Relaxed structures: Pt2Bi3Te

In Pt2Bi3Te, one Bi atom in 18 was replaced by Mo or Sb. All runs used one cell of 36 atoms, in which the atoms and the lattice relaxed.

Pt2Bi3Te (P-3), relaxed in r2SCAN:
{"group": "P-3", "cell": {"a": 8.149, "c": 5.642}, "sites": [["Bi", "6g", 0.1627, 0.3262, 0.267], ["Pt", "1a", 0, 0, 0], ["Pt", "3e", 0, 0.5, 0], ["Te", "2d", "1/3", "2/3", 0.7826]]}

Pt2Bi3Te (P-3), relaxed in PBEsol:
{"group": "P-3", "cell": {"a": 8.092, "c": 5.521}, "sites": [["Bi", "6g", 0.1639, 0.3279, 0.2718], ["Pt", "1a", 0, 0, 0], ["Pt", "3e", 0, 0.5, 0], ["Te", "2d", "1/3", "2/3", 0.775]]}

Pt2Bi3Te (P-3), relaxed in HSE06:
{"group": "P-3", "cell": {"a": 8.176, "c": 5.549}, "sites": [["Bi", "6g", 0.1628, 0.3262, 0.2647], ["Pt", "1a", 0, 0, 0], ["Pt", "3e", 0, 0.5, 0], ["Te", "2d", "1/3", "2/3", 0.7859]]}

Pt2Bi3Te (P-3), relaxed in HISS:
{"group": "P-3", "cell": {"a": 8.177, "c": 5.521}, "sites": [["Bi", "6g", 0.1627, 0.8368, 0.2621], ["Pt", "1a", 0, 0, 0], ["Pt", "3e", 0, 0.5, 0], ["Te", "2d", "1/3", "2/3", 0.7887]]}

Mo substituting for Bi in Pt2Bi3Te (P-3), 1 in 18, relaxed in r2SCAN:
36
Lattice="4.0396 7.0522 -5.435 4.0342 -7.1009 -5.4996 -8.282 -0.0292 -5.6185" pbc="T T T"
Pt -0.199 -0.116 -16.391
Bi 1.907 -0.847 -12.885
Bi 0.26 2.07 -12.925
Bi -2.171 -1.3 -12.461
Pt -0.099 -0.027 -11.135
Pt 3.937 -0.032 -11.076
Pt -2.172 3.394 -11.09
Pt 1.893 -3.54 -11.016
Pt -4.242 -0.067 -11.031
Pt -2.229 -3.664 -10.843
Mo -2.319 -6.045 -9.918
Te -4.306 -2.401 -9.8
Te 3.953 -2.364 -9.826
Te -0.149 4.556 -9.848
Bi -0.157 -2.283 -9.565
Bi -2.092 1.038 -9.591
Bi 1.848 1.1 -9.555
Bi -4.201 4.61 -9.57
Bi 5.97 1.081 -9.465
Bi -6.241 -1.186 -6.973
Bi -2.101 -1.094 -6.967
Bi -0.078 2.324 -6.97
Bi 1.951 -1.129 -6.924
Bi 2.087 5.89 -6.923
Bi 4.038 -4.792 -6.806
Te -0.015 -4.703 -6.797
Te 4.032 2.3 -6.669
Te -4.206 2.333 -6.595
Pt -2.127 -3.596 -5.649
Pt 1.941 -3.528 -5.453
Pt -0.073 0.031 -5.472
Pt 1.988 3.512 -5.473
Pt -4.247 -0.018 -5.358
Bi -0.193 -2.334 -4.064
Bi 1.936 1.127 -3.962
Bi -2.119 1.168 -4.031

Mo substituting for Bi in Pt2Bi3Te (P-3), 1 in 18, relaxed in PBEsol:
36
Lattice="4.0261 7.0046 -5.3308 4.0186 -7.0331 -5.37 -8.2176 -0.0208 -5.4727" pbc="T T T"
Pt -0.164 -0.113 -15.99
Bi 1.915 -0.88 -12.554
Bi 0.227 2.119 -12.598
Bi -2.14 -1.29 -12.212
Pt -0.103 -0.007 -10.866
Pt -2.079 3.349 -10.893
Pt 1.898 -3.43 -10.804
Pt -4.19 -0.042 -10.789
Pt 3.935 -0.01 -10.82
Pt -2.2 -3.628 -10.575
Mo -2.282 -5.979 -9.642
Te 3.962 -2.324 -9.568
Te -0.12 4.537 -9.581
Te -4.259 -2.355 -9.54
Bi -0.143 -2.261 -9.305
Bi -2.088 1.057 -9.329
Bi 1.864 1.114 -9.317
Bi -4.109 4.526 -9.342
Bi 5.946 1.102 -9.231
Bi -6.182 -1.178 -6.828
Bi -2.096 -1.08 -6.804
Bi 1.957 -1.128 -6.803
Bi -0.072 2.34 -6.844
Bi 2.064 5.865 -6.812
Bi 4.016 -4.763 -6.676
Te -0.026 -4.665 -6.685
Te 4.023 2.292 -6.595
Te -4.173 2.324 -6.482
Pt -2.092 -3.549 -5.487
Pt -0.052 0.05 -5.354
Pt 2 3.502 -5.372
Pt 1.935 -3.498 -5.341
Pt -4.211 -0.005 -5.205
Bi -0.146 -2.303 -3.936
Bi 1.956 1.146 -3.855
Bi -2.084 1.226 -3.931

Mo substituting for Bi in Pt2Bi3Te (P-3), 1 in 18, relaxed in HSE06:
36
Lattice="4.0437 7.0501 -5.3735 4.032 -7.095 -5.4371 -8.2814 -0.0328 -5.5528" pbc="T T T"
Pt -0.195 -0.123 -16.202
Bi 1.916 -0.846 -12.75
Bi 0.279 2.066 -12.785
Bi -2.176 -1.317 -12.302
Pt -0.086 -0.035 -11.019
Pt 3.941 -0.029 -10.953
Pt -2.153 3.376 -10.976
Pt 1.88 -3.516 -10.897
Pt -4.24 -0.071 -10.897
Pt -2.236 -3.669 -10.716
Mo -2.323 -6.053 -9.814
Te -4.307 -2.405 -9.696
Te 3.956 -2.357 -9.723
Te -0.145 4.554 -9.746
Bi -0.178 -2.282 -9.45
Bi -2.077 1.02 -9.482
Bi 1.852 1.103 -9.451
Bi -4.182 4.598 -9.467
Bi 5.979 1.091 -9.364
Bi -6.241 -1.194 -6.89
Bi -2.1 -1.082 -6.874
Bi -0.086 2.336 -6.887
Bi 1.948 -1.118 -6.832
Bi 2.094 5.883 -6.836
Bi 4.033 -4.792 -6.718
Te -0.016 -4.698 -6.708
Te 4.032 2.297 -6.58
Te -4.211 2.331 -6.507
Pt -2.125 -3.591 -5.586
Pt 1.938 -3.521 -5.386
Pt -0.077 0.051 -5.404
Pt 1.989 3.507 -5.405
Pt -4.249 -0.021 -5.301
Bi -0.194 -2.32 -4.022
Bi -2.137 1.18 -3.991
Bi 1.943 1.123 -3.914

Mo substituting for Bi in Pt2Bi3Te (P-3), 1 in 18, relaxed in HISS:
36
Lattice="4.0378 7.0297 -5.3677 4.0273 -7.0658 -5.4191 -8.2811 -0.0271 -5.5483" pbc="T T T"
Pt -0.201 -0.106 -16.197
Bi 1.889 -0.836 -12.706
Bi 0.266 2.063 -12.738
Bi -2.189 -1.315 -12.27
Pt -0.108 -0.036 -10.993
Pt -2.158 3.369 -10.96
Pt 1.868 -3.495 -10.872
Pt -4.24 -0.066 -10.876
Pt 3.933 -0.018 -10.934
Pt -2.248 -3.647 -10.703
Mo -2.33 -6.029 -9.788
Te -4.312 -2.393 -9.687
Te 3.949 -2.343 -9.716
Te -0.154 4.551 -9.749
Bi -2.086 1.02 -9.462
Bi 1.839 1.104 -9.451
Bi -4.18 4.605 -9.472
Bi -0.193 -2.274 -9.434
Bi 5.979 1.095 -9.368
Bi -6.239 -1.186 -6.877
Bi -0.092 2.338 -6.871
Bi -2.091 -1.057 -6.841
Bi 1.947 -1.102 -6.807
Bi 2.099 5.871 -6.82
Bi 4.03 -4.767 -6.702
Te -0.016 -4.672 -6.677
Te 4.028 2.29 -6.555
Te -4.218 2.33 -6.491
Pt -2.122 -3.567 -5.573
Pt 1.937 -3.502 -5.374
Pt -0.068 0.07 -5.39
Pt 1.988 3.496 -5.396
Pt -4.254 -0.017 -5.312
Bi -0.195 -2.298 -4.024
Bi -2.15 1.17 -4.004
Bi 1.948 1.123 -3.909

Sb substituting for Bi in Pt2Bi3Te (P-3), 1 in 18, relaxed in r2SCAN:
36
Lattice="4.0688 7.05 -5.6104 4.0634 -7.0547 -5.6203 -8.1566 -0.007 -5.633" pbc="T T T"
Bi 1.982 -1.132 -12.772
Bi 0.004 2.28 -12.77
Bi -2.011 -1.204 -12.733
Pt -0.013 -0.013 -11.256
Pt 4.059 -0.001 -11.251
Pt -4.048 -7.043 -11.219
Pt -2.06 -3.575 -11.203
Pt 2.016 -3.521 -11.246
Pt -4.089 -0.019 -11.247
Pt -2.043 3.506 -11.25
Te -4.1 -2.365 -10.004
Te 4.057 -2.352 -10.023
Te -0.021 4.685 -10.007
Sb -2.103 -5.912 -9.826
Bi -0.012 -2.306 -9.737
Bi -2.006 1.131 -9.746
Bi 1.976 1.145 -9.749
Bi 6.131 1.136 -9.732
Bi -4.087 4.735 -9.741
Bi 4.054 -4.747 -7.116
Bi -6.151 -1.167 -7.134
Bi -2.03 -1.133 -7.109
Bi 1.98 -1.149 -7.116
Bi -0.009 2.306 -7.125
Bi 2.114 5.917 -7.1
Te -0.007 -4.696 -6.861
Te 4.074 2.339 -6.844
Te -4.084 2.35 -6.844
Pt -2.052 -3.528 -5.638
Pt 2.023 -3.53 -5.611
Pt -4.118 0.013 -5.587
Pt -0.015 0.008 -5.617
Pt 2.035 3.521 -5.621
Bi -0.023 -2.303 -4.124
Bi -2.01 1.15 -4.112
Bi 1.987 1.149 -4.116

Sb substituting for Bi in Pt2Bi3Te (P-3), 1 in 18, relaxed in PBEsol:
36
Lattice="4.044 7.0015 -5.4889 4.0335 -7.0014 -5.4962 -8.0995 -0.009 -5.5082" pbc="T T T"
Bi -2.01 -1.203 -12.483
Bi 1.98 -1.123 -12.525
Bi 0.016 2.272 -12.523
Pt -4.013 -6.986 -10.964
Pt -2.048 -3.55 -10.951
Pt 1.999 -3.488 -11.001
Pt -4.059 -0.019 -11
Pt -0.015 -0.016 -11.011
Pt 4.031 0.003 -11.006
Pt -2.022 3.478 -11.007
Te 4.029 -2.331 -9.765
Te -4.074 -2.348 -9.741
Te -0.017 4.651 -9.747
Sb -2.077 -5.861 -9.565
Bi -0.018 -2.3 -9.491
Bi -2 1.131 -9.504
Bi 1.971 1.142 -9.51
Bi 6.08 1.137 -9.49
Bi -4.052 4.686 -9.505
Bi 4.027 -4.697 -6.989
Bi -6.099 -1.168 -7.005
Bi -2.029 -1.128 -6.976
Bi 1.977 -1.148 -6.987
Bi -0.008 2.306 -6.997
Bi 2.098 5.876 -6.966
Te -0.008 -4.662 -6.753
Te -4.057 2.333 -6.735
Te 4.048 2.323 -6.738
Pt -2.038 -3.503 -5.514
Pt 2.007 -3.504 -5.487
Pt -4.093 0.013 -5.459
Pt -0.013 0.01 -5.495
Pt 2.024 3.498 -5.501
Bi -0.025 -2.296 -4.007
Bi 1.986 1.147 -3.999
Bi -2.005 1.153 -3.998

Sb substituting for Bi in Pt2Bi3Te (P-3), 1 in 18, relaxed in HSE06:
36
Lattice="4.0949 7.0772 -5.5162 4.0744 -7.0718 -5.5241 -8.1907 -0.015 -5.5352" pbc="T T T"
Bi -2.021 -1.212 -12.501
Bi 1.988 -1.124 -12.542
Bi 0.019 2.294 -12.545
Pt 2.022 -3.526 -11.054
Pt -0.019 -0.004 -11.068
Pt 4.077 0.005 -11.061
Pt -2.044 3.515 -11.059
Pt -4.066 -7.075 -11.02
Pt -2.071 -3.587 -11.009
Te -4.12 -2.377 -9.852
Te 4.072 -2.353 -9.874
Te -0.013 4.7 -9.856
Sb -2.114 -5.931 -9.672
Bi -0.016 -2.307 -9.587
Bi -2.018 1.134 -9.59
Bi 6.16 1.143 -9.583
Bi 1.984 1.152 -9.601
Bi -4.1 4.741 -9.585
Bi 4.069 -4.762 -6.976
Bi -6.171 -1.176 -6.997
Bi 1.989 -1.151 -6.982
Bi -2.038 -1.136 -6.974
Bi -0.004 2.315 -6.989
Bi 2.133 5.941 -6.961
Te -0.009 -4.71 -6.725
Te -4.097 2.354 -6.705
Te 4.096 2.352 -6.709
Pt -2.061 -3.539 -5.542
Pt 2.027 -3.54 -5.514
Pt -4.131 0.009 -5.489
Pt -0.014 0.007 -5.521
Pt 4.084 -0.007 -5.519
Pt 2.048 3.535 -5.525
Bi -0.026 -2.31 -4.066
Bi -2.015 1.154 -4.054
Bi 1.996 1.153 -4.061

Sb substituting for Bi in Pt2Bi3Te (P-3), 1 in 18, relaxed in HISS:
36
Lattice="4.0995 7.0809 -5.4911 4.0744 -7.0722 -5.4982 -8.1954 -0.0175 -5.5097" pbc="T T T"
Bi 1.986 -1.122 -12.466
Bi 0.02 2.297 -12.47
Bi -2.02 -1.208 -12.426
Pt -4.076 -7.082 -10.971
Pt -2.072 -3.587 -10.961
Pt 2.023 -3.526 -11.002
Pt -0.019 0 -11.015
Pt 4.078 0.006 -11.009
Pt -2.046 3.518 -11.006
Te -4.122 -2.38 -9.824
Te 4.073 -2.353 -9.844
Te -0.012 4.703 -9.827
Sb -2.12 -5.934 -9.654
Bi -0.018 -2.304 -9.559
Bi -2.02 1.134 -9.56
Bi 6.164 1.143 -9.555
Bi 1.984 1.154 -9.572
Bi -4.104 4.743 -9.554
Bi 4.072 -4.765 -6.928
Bi -6.175 -1.175 -6.949
Bi -2.035 -1.136 -6.926
Bi 1.99 -1.15 -6.935
Bi -0.003 2.313 -6.941
Bi 2.133 5.941 -6.916
Te -0.011 -4.712 -6.676
Te -4.096 2.354 -6.658
Te 4.099 2.356 -6.66
Pt -2.063 -3.539 -5.515
Pt 2.028 -3.541 -5.489
Pt -4.13 0.008 -5.466
Pt -0.012 0.006 -5.495
Pt 4.086 -0.005 -5.493
Pt 2.05 3.537 -5.499
Bi -0.027 -2.31 -4.061
Bi -2.013 1.151 -4.05
Bi 1.996 1.153 -4.058
